CaMgZn2O2S2 (P3m1)

CaMgZn2O2S2 was derived from CaCoOS (P63mc) by replacing Co by Zn, then making a 1 + 1 superlattice of Ca and Mg (0001) planes.

VASP relaxed the cell in HSE06, with PBE PAW potentials (O, Mg, S, Ca_sv, Zn), a 520 eV cutoff, Gaussian smearing of 0.02 eV, 25% exact exchange screened at 0.2 1/Å, and energies, forces and stresses corrected to twice the k-points along each axis by r2SCAN's change. A copy was also relaxed with r2SCAN (VASP) and the machine-learned potential SevenNet-0.

Computing times, on virtual CPUs of a shared Intel Xeon server
Method | k-points | One run
HSE06 (VASP) | 4×4×2 | not given
r2SCAN (VASP) | 8×8×3 | not given
LAK (VASP) | 8×8×3 | not given
TASK (GPAW) | 8×8×3 | 18 min on 4 CPUs
sX-LDA (VASP) | 5×5×1 | not given
SevenNet-0 | n/a | under 1 s on 1 CPU
One run is the wall time to compute the 8-atom cell from scratch, at fixed geometry with those k-points, plus any analysis of its bands, orbitals and charges, which differs between methods. Semilocal runs correct the energies, forces and stresses of HSE06 (VASP) for a coarse k-mesh, and a single run's time leaves them out.

The formation energy's elemental references include the S8 molecule. The HSE06 k-mesh is coarse, which can put its gap about 0.05 eV off.

data_CaMgZn2O2S2
_symmetry_space_group_name_H-M 'P3m1'
_symmetry_Int_Tables_number 156
_cell_length_a 3.62
_cell_length_b 3.62
_cell_length_c 11.423
_cell_angle_alpha 90
_cell_angle_beta 90
_cell_angle_gamma 120
loop_
_atom_site_label
_atom_site_fract_x
_atom_site_fract_y
_atom_site_fract_z
O1 0 0 0.948
O2 0 0 0.4299
S1 0.6667 0.3333 0.6896
S2 0.3333 0.6667 0.1712
Mg1 0.6667 0.3333 0.9986
Ca1 0.3333 0.6667 0.4997
Zn1 0 0 0.7797
Zn2 0 0 0.2624

Method | Band gap (eV) | Formation energy (eV/atom) | Volume per atom (Å³) | Bulk modulus (GPa)
HSE06 | 3.20 | −1.777 | 16.20 | n/a
r2SCAN | 2.68 | −1.896 | 16.07 | n/a
SevenNet-0 | n/a | −1.693 | 16.47 | 80

In HSE06 the gap is direct; the valence edge is mainly S p. TASK in the program GPAW disagrees on the band gap, giving 4.05 eV.

At 0 K, SevenNet-0 finds no imaginary vibration in a supercell of 32 atoms.